Computed properties of Au3Ga3S3Te2Se (Cm)

This crystal was modelled from CuInSTe (R3m) by replacing Cu by Au, then replacing 33.3% of the Te by Se in an ordered pattern, then replacing In by Ga.

Method
Structure relaxed by PBEsol in our DFT code. Relaxed separately: r2SCAN (VASP).

Computing times, on virtual CPUs of a shared AMD EPYC server
Method | k-points | One run
PBEsol (our DFT code) | 5×5×5 | 2 min on 1 CPU
r2SCAN (VASP) | 5×5×5 | not given
HSE06 (VASP) | 3×3×3 | not given
One run is the wall time to compute the 12-atom cell from scratch, at fixed geometry with those k-points, plus any analysis of its bands, orbitals and charges, which differs between methods.

An atom moved by 0.9 Å as the cell relaxed, so its bonds may not be those that it was built with. A machine-learned potential finds that this structure, once disturbed, distorts and gains at least 37 meV per atom. The formation energy's elemental references include the S8 molecule. The density of states is a broadened average over interpolated bands, and can be 20% or more from the value at the Fermi level itself.

Structure
{"space_group": "Cm (No. 8)", "abc_angstrom": [6.861, 11.855, 7.512], "angles": [90, 109.25, 90], "sites": [["S", "4b", 0.1564, 0.3385, 0.6095], ["S", "2a", 0.1521, 0, 0.6523], ["Au", "4b", 0.3881, 0.3434, 0.9153], ["Au", "2a", 0.428, 0, 0.154], ["Ga", "2a", 0.7842, 0, 0.4707], ["Ga", "4b", 0.2666, 0.1566, 0.5123], ["Se", "2a", 0.7933, 0, 0.1538], ["Te", "4b", 0.2483, 0.1934, 0.1621]]}

Properties
Formation energy (eV/atom): PBEsol gives −0.156, r2SCAN gives −0.220
Volume per atom (Å³): PBEsol gives 24.04, r2SCAN gives 24.94
Density of states within 0.4 eV of E_F (states/eV per atom): PBEsol gives 0.26, r2SCAN gives 0.22

It has no band gap in PBEsol. The hybrid HSE06 in our DFT code has no result, as its relaxation didn't settle in 14 steps. The machine-learned potential PET-OMAD-S has no result, as it relaxes the crystal to another structure.